Relaxed structures: Ba2Nb5O9

Biaxial strain was applied to Ba2Nb5O9 in the (100) plane. Positive strain is tensile. The atoms and the rest of the lattice relaxed, so that the only stress is the imposed one.

Ba2Nb5O9 (P4/mmm), relaxed in r2SCAN:
{"group": "P4/mmm", "cell": {"a": 4.179, "c": 12.245}, "sites": [["Ba", "2g", 0, 0, 0.1686], ["Nb", "1c", 0.5, 0.5, 0], ["Nb", "2e", 0, 0.5, 0.5], ["Nb", "2h", 0.5, 0.5, 0.3372], ["O", "1b", 0, 0, 0.5], ["O", "2f", 0, 0.5, 0], ["O", "2h", 0.5, 0.5, 0.1606], ["O", "4i", 0, 0.5, 0.3272]]}

Ba2Nb5O9 (P4/mmm), relaxed in r2SCAN+D3(BJ)+SOC:
{"group": "P4/mmm", "cell": {"a": 4.168, "c": 12.2}, "sites": [["Ba", "2g", 0, 0, 0.1686], ["Nb", "1c", 0.5, 0.5, 0], ["Nb", "2e", 0, 0.5, 0.5], ["Nb", "2h", 0.5, 0.5, 0.3371], ["O", "1b", 0, 0, 0.5], ["O", "2f", 0, 0.5, 0], ["O", "2h", 0.5, 0.5, 0.1609], ["O", "4i", 0, 0.5, 0.3268]]}

Ba2Nb5O9 (P4/mmm), relaxed in HSE06:
{"group": "P4/mmm", "cell": {"a": 4.16, "c": 12.204}, "sites": [["Ba", "2g", 0, 0, 0.1688], ["Nb", "1c", 0.5, 0.5, 0], ["Nb", "2e", 0, 0.5, 0.5], ["Nb", "2h", 0.5, 0.5, 0.3381], ["O", "1b", 0, 0, 0.5], ["O", "2f", 0, 0.5, 0], ["O", "2h", 0.5, 0.5, 0.1596], ["O", "4i", 0, 0.5, 0.3275]]}

Ba2Nb5O9 (P4/mmm), +0.75% biaxial strain in the (100) plane, relaxed in r2SCAN:
{"group": "Pmmm", "cell": {"a": 4.165, "b": 4.211, "c": 12.337}, "sites": [["Ba", "2q", 0, 0, 0.1687], ["Nb", "1d", 0.5, 0, 0.5], ["Nb", "1f", 0.5, 0.5, 0], ["Nb", "1g", 0, 0.5, 0.5], ["Nb", "2t", 0.5, 0.5, 0.3374], ["O", "1b", 0.5, 0, 0], ["O", "1c", 0, 0, 0.5], ["O", "1e", 0, 0.5, 0], ["O", "2r", 0, 0.5, 0.3281], ["O", "2s", 0.5, 0, 0.3281], ["O", "2t", 0.5, 0.5, 0.1601]]}

Ba2Nb5O9 (P4/mmm), +0.75% biaxial strain in the (100) plane, relaxed in PBEsol:
{"group": "Pmmm", "cell": {"a": 4.138, "b": 4.183, "c": 12.261}, "sites": [["Ba", "2q", 0, 0, 0.1682], ["Nb", "1d", 0.5, 0, 0.5], ["Nb", "1f", 0.5, 0.5, 0], ["Nb", "1g", 0, 0.5, 0.5], ["Nb", "2t", 0.5, 0.5, 0.3357], ["O", "1b", 0.5, 0, 0], ["O", "1c", 0, 0, 0.5], ["O", "1e", 0, 0.5, 0], ["O", "2r", 0, 0.5, 0.3281], ["O", "2s", 0.5, 0, 0.3281], ["O", "2t", 0.5, 0.5, 0.1615]]}

Ba2Nb5O9 (P4/mmm), +0.75% biaxial strain in the (100) plane, relaxed in r2SCAN+D3(BJ)+SOC:
{"group": "Pmmm", "cell": {"a": 4.153, "b": 4.199, "c": 12.291}, "sites": [["Ba", "2q", 0, 0, 0.1687], ["Nb", "1d", 0.5, 0, 0.5], ["Nb", "1f", 0.5, 0.5, 0], ["Nb", "1g", 0, 0.5, 0.5], ["Nb", "2t", 0.5, 0.5, 0.3373], ["O", "1b", 0.5, 0, 0], ["O", "1c", 0, 0, 0.5], ["O", "1e", 0, 0.5, 0], ["O", "2r", 0, 0.5, 0.3277], ["O", "2s", 0.5, 0, 0.3277], ["O", "2t", 0.5, 0.5, 0.1605]]}

Ba2Nb5O9 (P4/mmm), +0.75% biaxial strain in the (100) plane, relaxed in HSE06:
{"group": "Pmmm", "cell": {"a": 4.146, "b": 4.192, "c": 12.296}, "sites": [["Ba", "2q", 0, 0, 0.1689], ["Nb", "1d", 0.5, 0, 0.5], ["Nb", "1f", 0.5, 0.5, 0], ["Nb", "1g", 0, 0.5, 0.5], ["Nb", "2t", 0.5, 0.5, 0.3385], ["O", "1b", 0.5, 0, 0], ["O", "1c", 0, 0, 0.5], ["O", "1e", 0, 0.5, 0], ["O", "2r", 0, 0.5, 0.3285], ["O", "2s", 0.5, 0, 0.3284], ["O", "2t", 0.5, 0.5, 0.1591]]}

Ba2Nb5O9 (P4/mmm), +1.5% biaxial strain in the (100) plane, relaxed in r2SCAN:
{"group": "Pmmm", "cell": {"a": 4.15, "b": 4.242, "c": 12.429}, "sites": [["Ba", "2q", 0, 0, 0.1688], ["Nb", "1d", 0.5, 0, 0.5], ["Nb", "1f", 0.5, 0.5, 0], ["Nb", "1g", 0, 0.5, 0.5], ["Nb", "2t", 0.5, 0.5, 0.3378], ["O", "1b", 0.5, 0, 0], ["O", "1c", 0, 0, 0.5], ["O", "1e", 0, 0.5, 0], ["O", "2r", 0, 0.5, 0.329], ["O", "2s", 0.5, 0, 0.329], ["O", "2t", 0.5, 0.5, 0.1597]]}

Ba2Nb5O9 (P4/mmm), +1.5% biaxial strain in the (100) plane, relaxed in PBEsol:
{"group": "Pmmm", "cell": {"a": 4.125, "b": 4.214, "c": 12.353}, "sites": [["Ba", "2q", 0, 0, 0.1682], ["Nb", "1d", 0.5, 0, 0.5], ["Nb", "1f", 0.5, 0.5, 0], ["Nb", "1g", 0, 0.5, 0.5], ["Nb", "2t", 0.5, 0.5, 0.3359], ["O", "1b", 0.5, 0, 0], ["O", "1c", 0, 0, 0.5], ["O", "1e", 0, 0.5, 0], ["O", "2r", 0, 0.5, 0.329], ["O", "2s", 0.5, 0, 0.329], ["O", "2t", 0.5, 0.5, 0.1611]]}

Ba2Nb5O9 (P4/mmm), +1.5% biaxial strain in the (100) plane, relaxed in r2SCAN+D3(BJ)+SOC:
{"group": "Pmmm", "cell": {"a": 4.139, "b": 4.23, "c": 12.382}, "sites": [["Ba", "2q", 0, 0, 0.1688], ["Nb", "1d", 0.5, 0, 0.5], ["Nb", "1f", 0.5, 0.5, 0], ["Nb", "1g", 0, 0.5, 0.5], ["Nb", "2t", 0.5, 0.5, 0.3375], ["O", "1b", 0.5, 0, 0], ["O", "1c", 0, 0, 0.5], ["O", "1e", 0, 0.5, 0], ["O", "2r", 0, 0.5, 0.3285], ["O", "2s", 0.5, 0, 0.3286], ["O", "2t", 0.5, 0.5, 0.16]]}

Ba2Nb5O9 (P4/mmm), +1.5% biaxial strain in the (100) plane, relaxed in HSE06:
{"group": "Pmmm", "cell": {"a": 4.133, "b": 4.223, "c": 12.388}, "sites": [["Ba", "2q", 0, 0, 0.1691], ["Nb", "1d", 0.5, 0, 0.5], ["Nb", "1f", 0.5, 0.5, 0], ["Nb", "1g", 0, 0.5, 0.5], ["Nb", "2t", 0.5, 0.5, 0.3389], ["O", "1b", 0.5, 0, 0], ["O", "1c", 0, 0, 0.5], ["O", "1e", 0, 0.5, 0], ["O", "2r", 0, 0.5, 0.3294], ["O", "2s", 0.5, 0, 0.3293], ["O", "2t", 0.5, 0.5, 0.1585]]}

Ba2Nb5O9 (P4/mmm), +2.25% biaxial strain in the (100) plane, relaxed in r2SCAN:
{"group": "Pmmm", "cell": {"a": 4.137, "b": 4.273, "c": 12.521}, "sites": [["Ba", "2q", 0, 0, 0.1688], ["Nb", "1d", 0.5, 0, 0.5], ["Nb", "1f", 0.5, 0.5, 0], ["Nb", "1g", 0, 0.5, 0.5], ["Nb", "2t", 0.5, 0.5, 0.3382], ["O", "1b", 0.5, 0, 0], ["O", "1c", 0, 0, 0.5], ["O", "1e", 0, 0.5, 0], ["O", "2r", 0, 0.5, 0.3299], ["O", "2s", 0.5, 0, 0.3299], ["O", "2t", 0.5, 0.5, 0.1591]]}

Ba2Nb5O9 (P4/mmm), +2.25% biaxial strain in the (100) plane, relaxed in PBEsol:
{"group": "Pmmm", "cell": {"a": 4.112, "b": 4.245, "c": 12.444}, "sites": [["Ba", "2q", 0, 0, 0.1683], ["Nb", "1d", 0.5, 0, 0.5], ["Nb", "1f", 0.5, 0.5, 0], ["Nb", "1g", 0, 0.5, 0.5], ["Nb", "2t", 0.5, 0.5, 0.3362], ["O", "1b", 0.5, 0, 0], ["O", "1c", 0, 0, 0.5], ["O", "1e", 0, 0.5, 0], ["O", "2r", 0, 0.5, 0.3299], ["O", "2s", 0.5, 0, 0.3299], ["O", "2t", 0.5, 0.5, 0.1607]]}

Ba2Nb5O9 (P4/mmm), +2.25% biaxial strain in the (100) plane, relaxed in r2SCAN+D3(BJ)+SOC:
{"group": "Pmmm", "cell": {"a": 4.126, "b": 4.261, "c": 12.474}, "sites": [["Ba", "2q", 0, 0, 0.1689], ["Nb", "1d", 0.5, 0, 0.5], ["Nb", "1f", 0.5, 0.5, 0], ["Nb", "1g", 0, 0.5, 0.5], ["Nb", "2t", 0.5, 0.5, 0.3379], ["O", "1b", 0.5, 0, 0], ["O", "1c", 0, 0, 0.5], ["O", "1e", 0, 0.5, 0], ["O", "2r", 0, 0.5, 0.3295], ["O", "2s", 0.5, 0, 0.3294], ["O", "2t", 0.5, 0.5, 0.1595]]}

Ba2Nb5O9 (P4/mmm), +2.25% biaxial strain in the (100) plane, relaxed in HSE06:
{"group": "Pmmm", "cell": {"a": 4.12, "b": 4.254, "c": 12.479}, "sites": [["Ba", "2q", 0, 0, 0.1692], ["Nb", "1d", 0.5, 0, 0.5], ["Nb", "1f", 0.5, 0.5, 0], ["Nb", "1g", 0, 0.5, 0.5], ["Nb", "2t", 0.5, 0.5, 0.3394], ["O", "1b", 0.5, 0, 0], ["O", "1c", 0, 0, 0.5], ["O", "1e", 0, 0.5, 0], ["O", "2r", 0, 0.5, 0.3304], ["O", "2s", 0.5, 0, 0.3302], ["O", "2t", 0.5, 0.5, 0.1578]]}

Ba2Nb5O9 (P4/mmm), +2.25% biaxial strain in the (100) plane, other dimensions held, relaxed in r2SCAN:
{"group": "Pmmm", "cell": {"a": 4.179, "b": 4.273, "c": 12.521}, "sites": [["Ba", "2q", 0, 0, 0.1689], ["Nb", "1d", 0.5, 0, 0.5], ["Nb", "1f", 0.5, 0.5, 0], ["Nb", "1g", 0, 0.5, 0.5], ["Nb", "2t", 0.5, 0.5, 0.3384], ["O", "1b", 0.5, 0, 0], ["O", "1c", 0, 0, 0.5], ["O", "1e", 0, 0.5, 0], ["O", "2r", 0, 0.5, 0.3301], ["O", "2s", 0.5, 0, 0.33], ["O", "2t", 0.5, 0.5, 0.159]]}

Ba2Nb5O9 (P4/mmm), +2.25% biaxial strain in the (100) plane, other dimensions held, relaxed in PBEsol:
{"group": "Pmmm", "cell": {"a": 4.152, "b": 4.245, "c": 12.444}, "sites": [["Ba", "2q", 0, 0, 0.1683], ["Nb", "1d", 0.5, 0, 0.5], ["Nb", "1f", 0.5, 0.5, 0], ["Nb", "1g", 0, 0.5, 0.5], ["Nb", "2t", 0.5, 0.5, 0.3363], ["O", "1b", 0.5, 0, 0], ["O", "1c", 0, 0, 0.5], ["O", "1e", 0, 0.5, 0], ["O", "2r", 0, 0.5, 0.33], ["O", "2s", 0.5, 0, 0.33], ["O", "2t", 0.5, 0.5, 0.1606]]}

Ba2Nb5O9 (P4/mmm), +2.25% biaxial strain in the (100) plane, other dimensions held, relaxed in r2SCAN+D3(BJ)+SOC:
{"group": "Pmmm", "cell": {"a": 4.168, "b": 4.261, "c": 12.474}, "sites": [["Ba", "2q", 0, 0, 0.1689], ["Nb", "1d", 0.5, 0, 0.5], ["Nb", "1f", 0.5, 0.5, 0], ["Nb", "1g", 0, 0.5, 0.5], ["Nb", "2t", 0.5, 0.5, 0.3381], ["O", "1b", 0.5, 0, 0], ["O", "1c", 0, 0, 0.5], ["O", "1e", 0, 0.5, 0], ["O", "2r", 0, 0.5, 0.3296], ["O", "2s", 0.5, 0, 0.3296], ["O", "2t", 0.5, 0.5, 0.1594]]}

Ba2Nb5O9 (P4/mmm), +2.25% biaxial strain in the (100) plane, other dimensions held, relaxed in HSE06:
{"group": "Pmmm", "cell": {"a": 4.16, "b": 4.254, "c": 12.479}, "sites": [["Ba", "2q", 0, 0, 0.1692], ["Nb", "1d", 0.5, 0, 0.5], ["Nb", "1f", 0.5, 0.5, 0], ["Nb", "1g", 0, 0.5, 0.5], ["Nb", "2t", 0.5, 0.5, 0.3397], ["O", "1b", 0.5, 0, 0], ["O", "1c", 0, 0, 0.5], ["O", "1e", 0, 0.5, 0], ["O", "2r", 0, 0.5, 0.3305], ["O", "2s", 0.5, 0, 0.3304], ["O", "2t", 0.5, 0.5, 0.1577]]}
